Relaxed structures: ScAlN2

The amount of Cd in strained ScAlN2 was varied, by putting it in place of one Al atom in cells of 36 and 16 atoms. In each cell the atoms and the lattice normal to the strained plane relaxed.

Cd substituting for Al in ScAlN2 (C2/m), under +1% of biaxial strain in the (11-20) plane ({110} on the underlying cubic axes), 11.1% Cd, spin-polarized, relaxed in PBE (Quantum ESPRESSO):
{"group": "C2/m", "cell": {"a": 10.139, "b": 9.281, "c": 8.704, "beta": 114.86}, "sites": [["Al", "4g", 0, 0.3382, 0], ["Al", "4i", 0.1676, 0.5, 0.3331], ["Al", "8j", 0.1704, 0.1701, 0.3367], ["Cd", "2a", 0, 0, 0], ["N", "4i", 0.0149, 0, 0.2666], ["N", "4i", 0.1594, 0.5, 0.0844], ["N", "4i", 0.1735, 0.5, 0.5807], ["N", "8j", 0.0097, 0.3341, 0.2482], ["N", "8j", 0.17, 0.1798, 0.0944], ["N", "8j", 0.175, 0.1671, 0.5806], ["Sc", "2c", 0, 0, 0.5], ["Sc", "4h", 0, 0.3332, 0.5], ["Sc", "4i", 0.1663, 0.5, 0.8318], ["Sc", "8j", 0.1635, 0.1661, 0.8345]]}

Cd substituting for Al in ScAlN2 (C2/m), under +1% of biaxial strain in the (11-20) plane ({110} on the underlying cubic axes), 25% Cd, relaxed in PBE (Quantum ESPRESSO):
16
Lattice="0 0 -6.3047 5.2996 0 -3.1523 -3.5002 -5.0369 0" pbc="T T T"
N 2.612 -3.736 -7.784
N 0.088 -3.761 -6.305
N 1.771 -1.369 -6.305
N 2.612 -3.736 -4.825
Al 0.9 -2.518 -4.729
Sc 2.65 0 -4.729
N -0.813 -1.301 -4.632
N 0.028 -3.668 -3.152
Sc -1.75 -2.518 -3.152
N 1.711 -1.276 -3.152
Al 0 0 -3.152
N -0.813 -1.301 -1.673
Al 0.9 -2.518 -1.576
Sc 2.65 0 -1.576
Sc -1.75 -2.518 0
Cd 0 0 0
